Magnetic moments of V2NiB (I-4)

The starting structure is that of Fe2NiB (I-4), with Fe replaced by V.

Method
VASP relaxed the atoms and the lattice in PBE, with PBE PAW potentials (B, V_pv, Ni_pv), a 520 eV cutoff, Gaussian smearing of 0.1 eV and 7×7×7 k-points along the computed cell's own vectors. The spins are collinear and spin–orbit coupling is left out, so no moment has an orbital part. An atom's moment is the part within a sphere round it, so the atoms' moments needn't add up to the cell's.

Computing times, on virtual CPUs of a shared server
Method | k-points | Work | Runs | Total CPU time
PBE (VASP) | 7×7×7 | 1 cell of 16 atoms, relaxed | 5 | 9 h
A total includes any relaxation, mostly from another method's geometry, and further runs for band edges, spin states, other properties or references, whose cells and meshes can differ.

The PBE formation energy is against the pure elements, each relaxed by the same method, and has no fitted corrections. In a test on known compounds, such values lay typically 0.05 eV per atom from measured enthalpies, and over 0.18 in one case of ten. It doesn't show whether the crystal is stable against other compounds.

Results
Net spin moment of the 16-atom cell: PBE gives 0.07 μB
Formation energy: PBE gives −0.374 eV/atom
Volume: PBE gives 10.69 Å³ per atom

In PBE the state given has no atom with a moment of 0.1 μB or more, and no gap or one of under 0.1 eV. Its spins started with sizes of 2.5 μB on V and 1.5 μB on Ni. The crystal was first relaxed from a start with parallel spins, and two other patterns of signs were then tried at that geometry. Both ended with much the same moments as the first. An order that wasn't tried may lie lower. The relaxation kept the symmetry of the atoms and their starting spins. Any distortions of under 0.02 Å were then averaged out.

Structure
The crystal is tetragonal, I-4 (No. 82), with a = 8.812 Å, c = 4.407 Å. These and the sites are of the conventional cell, and the computed one has 16 atoms.

Element | Site | Position | Spin moment in PBE (μB)
B | 8g | 0.5673, 0.1991, 0.0059 | 0.00
V | 8g | 0.0483, 0.6331, 0.0087 | 0.00
V | 8g | 0.0792, 0.1218, 0.2696 | 0.01
Ni | 8g | 0.3345, 0.2851, 0.2669 | 0.00